Relaxed structures: Cs2NaAlF6

Biaxial strain was applied to Cs2NaAlF6 in the (001) plane. Positive strain is tensile. The atoms and the rest of the lattice relaxed, so that the only stress is the imposed one.

Cs2NaAlF6 (Fm-3m), relaxed in LDA (CP2K):
{"group": "Fm-3m", "cell": {"a": 8.394}, "sites": [["Al", "4b", 0, 0, 0.5], ["Cs", "8c", 0.25, 0.25, 0.25], ["F", "24e", 0, 0, 0.2829], ["Na", "4a", 0, 0, 0]]}

Cs2NaAlF6 (Fm-3m), -2% biaxial strain in the (001) plane, relaxed in HSE06 (our DFT code):
{"group": "I4/mmm", "cell": {"a": 6.008, "c": 8.959}, "sites": [["Al", "2b", 0, 0, 0.5], ["Cs", "4d", 0, 0.5, 0.25], ["F", "4e", 0, 0, 0.2955], ["F", "8h", 0.2161, 0.2161, 0.5], ["Na", "2a", 0, 0, 0]]}

Cs2NaAlF6 (Fm-3m), -2% biaxial strain in the (001) plane, relaxed in PBEsol (our DFT code):
{"group": "I4/mmm", "cell": {"a": 5.941, "c": 8.817}, "sites": [["Al", "2b", 0, 0, 0.5], ["Cs", "4d", 0, 0.5, 0.25], ["F", "4e", 0, 0, 0.2912], ["F", "8h", 0.2187, 0.2187, 0.5], ["Na", "2a", 0, 0, 0]]}

Cs2NaAlF6 (Fm-3m), -2% biaxial strain in the (001) plane, relaxed in r2SCAN (our DFT code):
{"group": "I4/mmm", "cell": {"a": 5.958, "c": 8.863}, "sites": [["Al", "2b", 0, 0, 0.5], ["Cs", "4d", 0, 0.5, 0.25], ["F", "4e", 0, 0, 0.2931], ["F", "8h", 0.2177, 0.2177, 0.5], ["Na", "2a", 0, 0, 0]]}

Cs2NaAlF6 (Fm-3m), -2% biaxial strain in the (001) plane, relaxed in LDA (CP2K):
{"group": "I4/mmm", "cell": {"a": 5.817, "c": 8.613}, "sites": [["Al", "2b", 0, 0, 0.5], ["Cs", "4d", 0, 0.5, 0.25], ["F", "4e", 0, 0, 0.2883], ["F", "8h", 0.2208, 0.2208, 0.5], ["Na", "2a", 0, 0, 0]]}

Cs2NaAlF6 (Fm-3m), -1% biaxial strain in the (001) plane, relaxed in HSE06 (our DFT code):
{"group": "I4/mmm", "cell": {"a": 6.07, "c": 8.805}, "sites": [["Al", "2b", 0, 0, 0.5], ["Cs", "4d", 0, 0.5, 0.25], ["F", "4e", 0, 0, 0.2916], ["F", "8h", 0.214, 0.214, 0.5], ["Na", "2a", 0, 0, 0]]}

Cs2NaAlF6 (Fm-3m), -1% biaxial strain in the (001) plane, relaxed in PBEsol (our DFT code):
{"group": "I4/mmm", "cell": {"a": 6.001, "c": 8.688}, "sites": [["Al", "2b", 0, 0, 0.5], ["Cs", "4d", 0, 0.5, 0.25], ["F", "4e", 0, 0, 0.288], ["F", "8h", 0.2168, 0.2168, 0.5], ["Na", "2a", 0, 0, 0]]}

Cs2NaAlF6 (Fm-3m), -1% biaxial strain in the (001) plane, relaxed in r2SCAN (our DFT code):
{"group": "I4/mmm", "cell": {"a": 6.019, "c": 8.722}, "sites": [["Al", "2b", 0, 0, 0.5], ["Cs", "4d", 0, 0.5, 0.25], ["F", "4e", 0, 0, 0.2896], ["F", "8h", 0.2156, 0.2156, 0.5], ["Na", "2a", 0, 0, 0]]}

Cs2NaAlF6 (Fm-3m), -1% biaxial strain in the (001) plane, relaxed in LDA (CP2K):
{"group": "I4/mmm", "cell": {"a": 5.877, "c": 8.497}, "sites": [["Al", "2b", 0, 0, 0.5], ["Cs", "4d", 0, 0.5, 0.25], ["F", "4e", 0, 0, 0.2855], ["F", "8h", 0.2189, 0.2189, 0.5], ["Na", "2a", 0, 0, 0]]}

Cs2NaAlF6 (Fm-3m), +1% biaxial strain in the (001) plane, relaxed in HSE06 (our DFT code):
{"group": "I4/mmm", "cell": {"a": 6.192, "c": 8.552}, "sites": [["Al", "2b", 0, 0, 0.5], ["Cs", "4d", 0, 0.5, 0.25], ["F", "4e", 0, 0, 0.285], ["F", "8h", 0.2098, 0.2098, 0.5], ["Na", "2a", 0, 0, 0]]}

Cs2NaAlF6 (Fm-3m), +1% biaxial strain in the (001) plane, relaxed in PBEsol (our DFT code):
{"group": "I4/mmm", "cell": {"a": 6.122, "c": 8.471}, "sites": [["Al", "2b", 0, 0, 0.5], ["Cs", "4d", 0, 0.5, 0.25], ["F", "4e", 0, 0, 0.2826], ["F", "8h", 0.2129, 0.2129, 0.5], ["Na", "2a", 0, 0, 0]]}

Cs2NaAlF6 (Fm-3m), +1% biaxial strain in the (001) plane, relaxed in r2SCAN (our DFT code):
{"group": "I4/mmm", "cell": {"a": 6.14, "c": 8.491}, "sites": [["Al", "2b", 0, 0, 0.5], ["Cs", "4d", 0, 0.5, 0.25], ["F", "4e", 0, 0, 0.2836], ["F", "8h", 0.2116, 0.2116, 0.5], ["Na", "2a", 0, 0, 0]]}

Cs2NaAlF6 (Fm-3m), +1% biaxial strain in the (001) plane, relaxed in LDA (CP2K):
{"group": "I4/mmm", "cell": {"a": 5.995, "c": 8.301}, "sites": [["Al", "2b", 0, 0, 0.5], ["Cs", "4d", 0, 0.5, 0.25], ["F", "4e", 0, 0, 0.2806], ["F", "8h", 0.2152, 0.2152, 0.5], ["Na", "2a", 0, 0, 0]]}

Cs2NaAlF6 (Fm-3m), +2% biaxial strain in the (001) plane, relaxed in HSE06 (our DFT code):
{"group": "I4/mmm", "cell": {"a": 6.253, "c": 8.451}, "sites": [["Al", "2b", 0, 0, 0.5], ["Cs", "4d", 0, 0.5, 0.25], ["F", "4e", 0, 0, 0.2823], ["F", "8h", 0.2078, 0.2078, 0.5], ["Na", "2a", 0, 0, 0]]}

Cs2NaAlF6 (Fm-3m), +2% biaxial strain in the (001) plane, relaxed in PBEsol (our DFT code):
{"group": "I4/mmm", "cell": {"a": 6.183, "c": 8.383}, "sites": [["Al", "2b", 0, 0, 0.5], ["Cs", "4d", 0, 0.5, 0.25], ["F", "4e", 0, 0, 0.2804], ["F", "8h", 0.211, 0.211, 0.5], ["Na", "2a", 0, 0, 0]]}

Cs2NaAlF6 (Fm-3m), +2% biaxial strain in the (001) plane, relaxed in r2SCAN (our DFT code):
{"group": "I4/mmm", "cell": {"a": 6.201, "c": 8.397}, "sites": [["Al", "2b", 0, 0, 0.5], ["Cs", "4d", 0, 0.5, 0.25], ["F", "4e", 0, 0, 0.2812], ["F", "8h", 0.2096, 0.2096, 0.5], ["Na", "2a", 0, 0, 0]]}

Cs2NaAlF6 (Fm-3m), +2% biaxial strain in the (001) plane, relaxed in LDA (CP2K):
{"group": "I4/mmm", "cell": {"a": 6.055, "c": 8.221}, "sites": [["Al", "2b", 0, 0, 0.5], ["Cs", "4d", 0, 0.5, 0.25], ["F", "4e", 0, 0, 0.2787], ["F", "8h", 0.2133, 0.2133, 0.5], ["Na", "2a", 0, 0, 0]]}

Cs2NaAlF6 (Fm-3m), +2% biaxial strain in the (001) plane, other dimensions held, relaxed in HSE06 (our DFT code):
{"group": "I4/mmm", "cell": {"a": 6.253, "c": 8.67}, "sites": [["Al", "2b", 0, 0, 0.5], ["Cs", "4d", 0, 0.5, 0.25], ["F", "4e", 0, 0, 0.2873], ["F", "8h", 0.2082, 0.2082, 0.5], ["Na", "2a", 0, 0, 0]]}

Cs2NaAlF6 (Fm-3m), +2% biaxial strain in the (001) plane, other dimensions held, relaxed in PBEsol (our DFT code):
{"group": "I4/mmm", "cell": {"a": 6.183, "c": 8.573}, "sites": [["Al", "2b", 0, 0, 0.5], ["Cs", "4d", 0, 0.5, 0.25], ["F", "4e", 0, 0, 0.2845], ["F", "8h", 0.2113, 0.2113, 0.5], ["Na", "2a", 0, 0, 0]]}

Cs2NaAlF6 (Fm-3m), +2% biaxial strain in the (001) plane, other dimensions held, relaxed in r2SCAN (our DFT code):
{"group": "I4/mmm", "cell": {"a": 6.201, "c": 8.598}, "sites": [["Al", "2b", 0, 0, 0.5], ["Cs", "4d", 0, 0.5, 0.25], ["F", "4e", 0, 0, 0.2857], ["F", "8h", 0.21, 0.21, 0.5], ["Na", "2a", 0, 0, 0]]}

Cs2NaAlF6 (Fm-3m), +2% biaxial strain in the (001) plane, other dimensions held, relaxed in LDA (CP2K):
{"group": "I4/mmm", "cell": {"a": 6.055, "c": 8.395}, "sites": [["Al", "2b", 0, 0, 0.5], ["Cs", "4d", 0, 0.5, 0.25], ["F", "4e", 0, 0, 0.2824], ["F", "8h", 0.2136, 0.2136, 0.5], ["Na", "2a", 0, 0, 0]]}
